Relaxed structures: Sc4AsSb2Bi

One point defect at a time was put into Sc4AsSb2Bi: Bi-on-Sc antisite (next to 1 As, 2 Bi and 3 Sb); As-on-Bi antisite. The perfect cell has 32 atoms. Its lattice was held, and the atoms relaxed.

Sc4AsSb2Bi (P2/m), relaxed in r2SCAN+SOC:
{"group": "P2/m", "cell": {"a": 7.111, "b": 4.098, "c": 7.138, "beta": 109.33}, "sites": [["As", "1f", 0, 0.5, 0.5], ["Bi", "1a", 0, 0, 0], ["Sb", "1e", 0.5, 0.5, 0], ["Sb", "1g", 0.5, 0, 0.5], ["Sc", "2m", 0.2381, 0, 0.7341], ["Sc", "2n", 0.2465, 0.5, 0.2622]]}

A neutral Bi-on-Sc antisite (next to 1 As, 2 Bi and 3 Sb) in Sc4AsSb2Bi (P2/m), 32-atom cell, relaxed in r2SCAN:
32
Lattice="4.7572 0 6.7341 -7.1186 8.1984 0.0073 -7.1186 -8.1984 0.0073" pbc="T T T"
Sb -3.567 -2.071 0.008
Sb -10.685 -2.028 0.016
Bi -7.111 0.023 0.028
Bi -7.111 4.076 0.028
Bi -5.905 -6.149 1.712
Sc -2.315 -4.081 1.812
Sc -5.984 -2.038 1.774
Sc -9.434 -0.018 1.819
Sc -2.34 -0.002 1.791
Sc -5.989 2.05 1.773
Sc -2.34 4.102 1.791
Sc -5.984 6.137 1.774
Sb -4.703 -4.016 3.444
As -8.296 -2.075 3.376
As -1.177 -2.024 3.369
Sb -4.759 0.025 3.362
As -8.306 2.05 3.381
As -1.245 2.05 3.414
Sb -4.759 4.074 3.362
Sb -4.703 8.115 3.444
Sc -7.172 -0.013 4.946
Sc -7.172 4.112 4.946
Sc -3.488 -6.149 4.973
Sc -7.16 -4.094 4.971
Sc -3.493 -1.941 4.973
Sc -0.041 -0.005 4.963
Sc -3.474 2.05 4.96
Sc -3.493 6.04 4.973
Bi -2.417 -4.015 6.686
Sb -5.84 2.05 6.691
Sb 1.204 2.05 6.731
Bi -2.417 8.114 6.686

A neutral Bi-on-Sc antisite (next to 1 As, 2 Bi and 3 Sb) in Sc4AsSb2Bi (P2/m), 32-atom cell, relaxed in PBEsol:
32
Lattice="4.6957 0 6.6635 -7.0243 8.0884 0.0056 -7.0243 -8.0884 0.0056" pbc="T T T"
Sb -10.543 -2 0.011
Sb -3.519 -2.045 0.005
Bi -7.016 0.029 0.029
Bi -7.016 4.015 0.029
Bi -5.834 -6.066 1.713
Sc -2.283 -4.028 1.801
Sc -5.908 -2.007 1.759
Sc -9.307 -0.016 1.807
Sc -2.309 -0.006 1.779
Sc -5.909 2.022 1.759
Sc -2.309 4.05 1.779
Sc -5.908 6.051 1.759
As -8.185 -2.046 3.338
As -1.16 -1.998 3.332
Sb -4.698 0.028 3.325
As -8.194 2.022 3.339
Sb -4.698 4.016 3.325
Sb -4.637 -3.95 3.413
As -1.226 2.022 3.373
Sb -4.637 7.994 3.413
Sc -3.437 -6.066 4.909
Sc -7.067 -4.038 4.909
Sc -3.439 -1.902 4.915
Sc -7.08 -0.009 4.883
Sc -0.042 -0.006 4.903
Sc -3.428 2.022 4.899
Sc -7.08 4.054 4.883
Sc -3.439 5.947 4.915
Bi -2.389 -3.956 6.612
Sb -5.753 2.022 6.612
Bi -2.389 8.001 6.612
Sb 1.191 2.022 6.657

A neutral Bi-on-Sc antisite (next to 1 As, 2 Bi and 3 Sb) in Sc4AsSb2Bi (P2/m), 32-atom cell, relaxed in r2SCAN+SOC:
32
Lattice="4.7538 0 6.7316 -7.1113 8.1959 0.0056 -7.1113 -8.1959 0.0056" pbc="T T T"
Sb -3.562 -2.069 0.009
Sb -10.674 -2.029 0.014
Bi -7.105 0.023 0.028
Bi -7.105 4.075 0.028
Bi -5.881 -6.147 1.678
Sc -2.312 -4.076 1.817
Sc -5.977 -2.037 1.775
Sc -9.424 -0.022 1.822
Sc -2.338 0.001 1.796
Sc -5.986 2.049 1.772
Sc -2.338 4.097 1.796
Sc -5.977 6.135 1.775
Sb -4.699 -4.016 3.442
As -8.286 -2.076 3.374
As -1.175 -2.021 3.369
Sb -4.757 0.027 3.359
As -8.298 2.049 3.382
As -1.243 2.049 3.414
Sb -4.757 4.071 3.359
Sb -4.699 8.114 3.442
Sc -7.165 -0.015 4.943
Sc -7.165 4.113 4.943
Sc -3.486 -6.147 4.971
Sc -7.152 -4.097 4.966
Sc -3.49 -1.934 4.965
Sc -0.041 -0.001 4.961
Sc -3.462 2.049 4.95
Sc -3.49 6.031 4.965
Bi -2.421 -4.005 6.68
Sb -5.819 2.049 6.681
Sb 1.204 2.049 6.731
Bi -2.421 8.103 6.68

A neutral As-on-Bi antisite in Sc4AsSb2Bi (P2/m), 32-atom cell, relaxed in r2SCAN:
{"group": "C2/m", "cell": {"a": 14.237, "b": 16.397, "c": 8.245, "beta": 125.18}, "sites": [["As", "2a", 0, 0, 0], ["As", "8j", 0.2487, 0.1244, 0.4968], ["Bi", "2b", 0, 0.5, 0], ["Bi", "4g", 0, 0.2503, 0], ["Sb", "2c", 0, 0, 0.5], ["Sb", "2d", 0, 0.5, 0.5], ["Sb", "4h", 0, 0.2447, 0.5], ["Sb", "8j", 0.2496, 0.375, 0.9996], ["Sc", "4i", 0.2418, 0, 0.253], ["Sc", "4i", 0.248, 0, 0.733], ["Sc", "8j", 0.0063, 0.1189, 0.2476], ["Sc", "8j", 0.0086, 0.3741, 0.2665], ["Sc", "8j", 0.2472, 0.2499, 0.7328]]}

A neutral As-on-Bi antisite in Sc4AsSb2Bi (P2/m), 32-atom cell, relaxed in PBEsol:
{"group": "C2/m", "cell": {"a": 14.049, "b": 16.177, "c": 8.152, "beta": 125.13}, "sites": [["As", "2a", 0, 0, 0], ["As", "8j", 0.2487, 0.1244, 0.497], ["Bi", "2b", 0, 0.5, 0], ["Bi", "4g", 0, 0.2504, 0], ["Sb", "2c", 0, 0, 0.5], ["Sb", "2d", 0, 0.5, 0.5], ["Sb", "4h", 0, 0.2439, 0.5], ["Sb", "8j", 0.2491, 0.3748, 0.9995], ["Sc", "4i", 0.2416, 0, 0.2534], ["Sc", "4i", 0.2477, 0, 0.7316], ["Sc", "8j", 0.0066, 0.1184, 0.2473], ["Sc", "8j", 0.0093, 0.3738, 0.2682], ["Sc", "8j", 0.2471, 0.25, 0.7316]]}

A neutral As-on-Bi antisite in Sc4AsSb2Bi (P2/m), 32-atom cell, relaxed in r2SCAN+SOC:
{"group": "C2/m", "cell": {"a": 14.223, "b": 16.392, "c": 8.241, "beta": 125.18}, "sites": [["As", "2a", 0, 0, 0], ["As", "8j", 0.2488, 0.1244, 0.4969], ["Bi", "2b", 0, 0.5, 0], ["Bi", "4g", 0, 0.2502, 0], ["Sb", "2c", 0, 0, 0.5], ["Sb", "2d", 0, 0.5, 0.5], ["Sb", "4h", 0, 0.2448, 0.5], ["Sb", "8j", 0.2495, 0.375, 0.9996], ["Sc", "4i", 0.2417, 0, 0.253], ["Sc", "4i", 0.2479, 0, 0.7329], ["Sc", "8j", 0.0064, 0.1188, 0.2476], ["Sc", "8j", 0.0086, 0.3741, 0.2666], ["Sc", "8j", 0.2472, 0.2499, 0.7327]]}
